Relaxed structures: TaMoSSe3

One point defect at a time was put into TaMoSSe3: Se vacancy (site 1 of 3); Se vacancy (site 2 of 3). The perfect cell has 24 atoms. Its lattice was held, and the atoms relaxed.

A neutral Se vacancy (site 1 of 3) in TaMoSSe3 (P3m1), 24-atom cell, relaxed in PBE+D3(BJ) (VASP):
{"group": "P3m1", "cell": {"a": 6.645, "c": 12.489}, "sites": [["Mo", "1c", "2/3", "1/3", 0.7526], ["Mo", "3d", 0.1632, 0.3263, 0.7541], ["S", "1c", "2/3", "1/3", 0.1179], ["S", "3d", 0.1671, 0.3342, 0.118], ["Se", "1a", 0, 0, 0.6212], ["Se", "1c", "2/3", "1/3", 0.3804], ["Se", "3d", 0.0069, 0.5035, 0.6217], ["Se", "3d", 0.1664, 0.3329, 0.3799], ["Se", "3d", 0.501, 0.0019, 0.8858], ["Ta", "1a", 0, 0, 0.2401], ["Ta", "3d", 0.5001, 0.0001, 0.2412]]}

A neutral Se vacancy (site 2 of 3) in TaMoSSe3 (P3m1), 24-atom cell, relaxed in PBE+D3(BJ) (VASP):
{"group": "P3m1", "cell": {"a": 6.645, "c": 12.489}, "sites": [["Mo", "1b", "1/3", "2/3", 0.7536], ["Mo", "3d", 0.3332, 0.1666, 0.7537], ["S", "1b", "1/3", "2/3", 0.1505], ["S", "3d", 0.3347, 0.1673, 0.1137], ["Se", "1c", "2/3", "1/3", 0.6211], ["Se", "1c", "2/3", "1/3", 0.8861], ["Se", "3d", 0.1669, 0.3337, 0.6208], ["Se", "3d", 0.167, 0.3339, 0.8865], ["Se", "3d", 0.3366, 0.1683, 0.3835], ["Ta", "1c", "2/3", "1/3", 0.2417], ["Ta", "3d", 0.1508, 0.3015, 0.2401]]}
